Computed properties of TiCrSb2 (P-3m1)

The starting structure is that of CrSb (P6_3/mmc), with half of the Cr replaced by Ti in one ordered arrangement.

How was it computed?
PBEsol: plane-wave DFT (our DFT code), gave the structure
PET-OMat-S: machine-learned potential, relaxed for itself
LDA: plane-wave DFT (VASP), at the PBEsol geometry

Computing times, on virtual CPUs of a shared Intel Xeon (Granite Rapids) server
Method | k-points | One run
PBEsol (our DFT code) | 10×10×6 | 1.8 min on 1 CPU
r2SCAN (our DFT code) | 10×10×6 | 2.4 min on 1 CPU
PET-OMat-S | n/a | under 1 s on 1 CPU
One run is the wall time to compute the 4-atom cell from scratch, at fixed geometry with those k-points, plus any analysis of its bands, orbitals and charges, which differs between methods.

The density of states is a broadened average over interpolated bands, and can be 20% or more from the value at the Fermi level itself. The orbitals' densities at the program's own Fermi level add up to more than the PBEsol density of states. Two such values in three are over 10% too low, and some by half. The Fermi velocity is from interpolated bands, which at times puts it 10 to 20% too low. Bulk TiCrSb2 was computed with parallel spins. At its relaxed geometry under PBEsol, the lower of two antiparallel starts ends about 65 meV per magnetic atom higher, and no other order was tried.

What does the calculation predict?
Property | PBEsol | PET-OMat-S | LDA
Formation energy (eV/atom) | −0.191 | −0.162 | n/a
Spin moment per atom (μB) | 0.47 | n/a | 0.47
Volume per atom (Å³) | 20.24 | 21.28 | n/a
Bulk modulus (GPa) | 99 | 77 | n/a
Density of states at E_F (states/eV per atom) | 0.51 | n/a | 0.58
Shear modulus (GPa) | 52 | 41 | n/a
Debye temperature from elasticity (K) | 331 | 296 | n/a
Highest phonon at Γ (cm⁻¹) | 252 | 238 | n/a
Mean Fermi velocity (10⁵ m/s) | 2.3 | n/a | 2.2

It has no band gap in PBEsol, and the states at the Fermi level are mainly Ti d and Cr d.

What is known of its stability?
At 0 K, PBEsol finds no imaginary vibration at the zone centre.

Where are the atoms?
The crystal is trigonal (P-3m1). Its primitive cell in POSCAR format:
TiCrSb2
1.0
4.0442 0 0
-2.0221 3.5024 0
0 0 5.7146
Ti Cr Sb
1 1 2
Direct
0 0 0
0 0 0.5
0.6667 0.3333 0.2688
0.3333 0.6667 0.7312